Computed properties of Sn3GeSb4 (P-3m1)

Sn3GeSb4 was modelled from GeSb (Fm-3m) by relaxing it anew from the NiAs type structure, then replacing 75% of the Ge by Sn in an ordered pattern. Its cell repeats the parent's along one axis only, so it is a superlattice, whose gap and energy can be far from those of a well-mixed alloy.

We optimised the atoms and lattice with plane-wave PBE in VASP, keeping the symmetry. For comparison we relaxed it with the machine-learned potential PET-OMAD-S.

Computing times, on virtual CPUs of a shared server
Method | k-points | One run
PBE (VASP) | 10×10×3 | 3.7 min on 1 CPU
PET-OMAD-S | n/a | under 1 s on 1 CPU
One run is the wall time to compute the 8-atom cell from scratch, at fixed geometry with those k-points, plus any analysis of its bands, orbitals and charges, which differs between methods.

The density of states is a broadened average over interpolated bands, and can be 20% or more from the value at the Fermi level itself.

Trigonal, P-3m1 (No. 164), with a = 4.207 Å, c = 14.977 Å
Sn 2c (0, 0, 0.2435), 1b (0, 0, 1/2)
Ge 1a (0, 0, 0)
Sb 2d (2/3, 1/3, 0.1128), 2d (1/3, 2/3, 0.3719)

Property | PBE | PET-OMAD-S
Formation energy (eV/atom) | 0.066 | 0.050
Volume per atom (Å³) | 28.70 | 27.26
Bulk modulus (GPa) | n/a | 55
Density of states within 0.4 eV of E_F (states/eV per atom) | 0.49 | n/a

It has no band gap in PBE.

At 0 K, PET-OMAD-S finds no imaginary vibration in a supercell of 32 atoms. In PBE it is unstable against its elements.